Relaxed structures: SnGe7

In SnGe7, every Sn atom was replaced by C, Si or Pb. Each began in the structure of SnGe7, and the atoms and the lattice relaxed within its symmetry.

SnGe7 (P3m1), relaxed in r2SCAN:
{"group": "P3m1", "cell": {"a": 4.086, "c": 13.454}, "sites": [["Ge", "1a", 0, 0, 0.4103], ["Ge", "1a", 0, 0, 0.5929], ["Ge", "1a", 0, 0, 0.8964], ["Ge", "1b", "1/3", "2/3", 0.1678], ["Ge", "1b", "1/3", "2/3", 0.351], ["Ge", "1c", "2/3", "1/3", 0.6521], ["Ge", "1c", "2/3", "1/3", 0.8368], ["Sn", "1a", 0, 0, 0.0927]]}

CGe7 (P3m1), relaxed in r2SCAN:
{"group": "P3m1", "cell": {"a": 3.837, "c": 12.624}, "sites": [["C", "1a", 0, 0, 0.0883], ["Ge", "1a", 0, 0, 0.4004], ["Ge", "1a", 0, 0, 0.5934], ["Ge", "1a", 0, 0, 0.9311], ["Ge", "1b", "1/3", "2/3", 0.1338], ["Ge", "1b", "1/3", "2/3", 0.3297], ["Ge", "1c", "2/3", "1/3", 0.665], ["Ge", "1c", "2/3", "1/3", 0.8584]]}

SiGe7 (P3m1), relaxed in r2SCAN:
{"group": "P3m1", "cell": {"a": 3.98, "c": 13.071}, "sites": [["Ge", "1a", 0, 0, 0.4059], ["Ge", "1a", 0, 0, 0.5933], ["Ge", "1a", 0, 0, 0.9099], ["Ge", "1b", "1/3", "2/3", 0.1526], ["Ge", "1b", "1/3", "2/3", 0.3422], ["Ge", "1c", "2/3", "1/3", 0.6569], ["Ge", "1c", "2/3", "1/3", 0.8459], ["Si", "1a", 0, 0, 0.0932]]}

PbGe7 (P3m1), relaxed in r2SCAN:
{"group": "P3m1", "cell": {"a": 4.108, "c": 13.645}, "sites": [["Ge", "1a", 0, 0, 0.4126], ["Ge", "1a", 0, 0, 0.5927], ["Ge", "1a", 0, 0, 0.8912], ["Ge", "1b", "1/3", "2/3", 0.1744], ["Ge", "1b", "1/3", "2/3", 0.3548], ["Ge", "1c", "2/3", "1/3", 0.6506], ["Ge", "1c", "2/3", "1/3", 0.8333], ["Pb", "1a", 0, 0, 0.0905]]}
